Relaxed structures: InAlP2

Hydrostatic pressure was applied to InAlP2. The atoms and the lattice relaxed at each pressure.

InAlP2 (R3m), relaxed in r2SCAN (VASP):
{"group": "R3m", "cell": {"a": 4.018, "c": 19.726}, "sites": [["Al", "3a", 0, 0, 0.0002], ["In", "3a", 0, 0, 0.4993], ["P", "3a", 0, 0, 0.3697], ["P", "3a", 0, 0, 0.8808]]}

InAlP2 (R3m), relaxed in BEEF-vdW (VASP):
{"group": "R3m", "cell": {"a": 4.052, "c": 19.917}, "sites": [["Al", "3a", 0, 0, 0.9999], ["In", "3a", 0, 0, 0.5007], ["P", "3a", 0, 0, 0.1188], ["P", "3a", 0, 0, 0.6307]]}

InAlP2 (R3m), relaxed in rSCAN (GPAW):
{"group": "R3m", "cell": {"a": 4.016, "c": 19.708}, "sites": [["Al", "3a", 0, 0, 0.9998], ["In", "3a", 0, 0, 0.5006], ["P", "3a", 0, 0, 0.1193], ["P", "3a", 0, 0, 0.6302]]}

InAlP2 (R3m), relaxed in PBEsol+D3(BJ) (SIESTA):
{"group": "R3m", "cell": {"a": 3.994, "c": 19.601}, "sites": [["Al", "3a", 0, 0, 0.9994], ["In", "3a", 0, 0, 0.501], ["P", "3a", 0, 0, 0.1192], ["P", "3a", 0, 0, 0.6304]]}

InAlP2 (R3m), at 1.5 GPa, relaxed in r2SCAN (VASP):
{"group": "R3m", "cell": {"a": 3.993, "c": 19.609}, "sites": [["Al", "3a", 0, 0, 0.0003], ["In", "3a", 0, 0, 0.4992], ["P", "3a", 0, 0, 0.3696], ["P", "3a", 0, 0, 0.8809]]}

InAlP2 (R3m), at 1.5 GPa, relaxed in PBEsol (VASP):
{"group": "R3m", "cell": {"a": 3.984, "c": 19.538}, "sites": [["Al", "3a", 0, 0, 0.0005], ["In", "3a", 0, 0, 0.4992], ["P", "3a", 0, 0, 0.3697], ["P", "3a", 0, 0, 0.8807]]}

InAlP2 (R3m), at 1.5 GPa, relaxed in BEEF-vdW (VASP):
{"group": "R3m", "cell": {"a": 4.024, "c": 19.785}, "sites": [["Al", "3a", 0, 0, 0.9997], ["In", "3a", 0, 0, 0.5009], ["P", "3a", 0, 0, 0.1187], ["P", "3a", 0, 0, 0.6307]]}

InAlP2 (R3m), at 1.5 GPa, relaxed in PBEsol+D3(BJ) (SIESTA):
{"group": "R3m", "cell": {"a": 3.97, "c": 19.483}, "sites": [["Al", "3a", 0, 0, 0.9993], ["In", "3a", 0, 0, 0.5011], ["P", "3a", 0, 0, 0.1191], ["P", "3a", 0, 0, 0.6305]]}

InAlP2 (R3m), at 3 GPa, relaxed in r2SCAN (VASP):
{"group": "R3m", "cell": {"a": 3.97, "c": 19.501}, "sites": [["Al", "3a", 0, 0, 0.0004], ["In", "3a", 0, 0, 0.4991], ["P", "3a", 0, 0, 0.3695], ["P", "3a", 0, 0, 0.881]]}

InAlP2 (R3m), at 3 GPa, relaxed in PBEsol (VASP):
{"group": "R3m", "cell": {"a": 3.961, "c": 19.426}, "sites": [["Al", "3a", 0, 0, 0.0006], ["In", "3a", 0, 0, 0.499], ["P", "3a", 0, 0, 0.3696], ["P", "3a", 0, 0, 0.8808]]}

InAlP2 (R3m), at 3 GPa, relaxed in BEEF-vdW (VASP):
{"group": "R3m", "cell": {"a": 3.998, "c": 19.666}, "sites": [["Al", "3a", 0, 0, 0.9996], ["In", "3a", 0, 0, 0.501], ["P", "3a", 0, 0, 0.1186], ["P", "3a", 0, 0, 0.6308]]}

InAlP2 (R3m), at 3 GPa, relaxed in PBEsol+D3(BJ) (SIESTA):
{"group": "R3m", "cell": {"a": 3.947, "c": 19.374}, "sites": [["Al", "3a", 0, 0, 0.9992], ["In", "3a", 0, 0, 0.5012], ["P", "3a", 0, 0, 0.119], ["P", "3a", 0, 0, 0.6306]]}

InAlP2 (R3m), at 6 GPa, relaxed in r2SCAN (VASP):
{"group": "R3m", "cell": {"a": 3.929, "c": 19.306}, "sites": [["Al", "3a", 0, 0, 0.0006], ["In", "3a", 0, 0, 0.4989], ["P", "3a", 0, 0, 0.3694], ["P", "3a", 0, 0, 0.8811]]}

InAlP2 (R3m), at 6 GPa, relaxed in PBEsol (VASP):
{"group": "R3m", "cell": {"a": 3.919, "c": 19.224}, "sites": [["Al", "3a", 0, 0, 0.9992], ["In", "3a", 0, 0, 0.5012], ["P", "3a", 0, 0, 0.1191], ["P", "3a", 0, 0, 0.6306]]}

InAlP2 (R3m), at 6 GPa, relaxed in BEEF-vdW (VASP):
{"group": "R3m", "cell": {"a": 3.953, "c": 19.453}, "sites": [["Al", "3a", 0, 0, 0.9994], ["In", "3a", 0, 0, 0.5013], ["P", "3a", 0, 0, 0.1184], ["P", "3a", 0, 0, 0.6309]]}

InAlP2 (R3m), at 6 GPa, relaxed in rSCAN (GPAW):
{"group": "R3m", "cell": {"a": 3.927, "c": 19.289}, "sites": [["Al", "3a", 0, 0, 0.9994], ["In", "3a", 0, 0, 0.5011], ["P", "3a", 0, 0, 0.119], ["P", "3a", 0, 0, 0.6305]]}

InAlP2 (R3m), at 6 GPa, relaxed in PBEsol+D3(BJ) (SIESTA):
{"group": "R3m", "cell": {"a": 3.906, "c": 19.177}, "sites": [["Al", "3a", 0, 0, 0.9989], ["In", "3a", 0, 0, 0.5014], ["P", "3a", 0, 0, 0.1188], ["P", "3a", 0, 0, 0.6308]]}
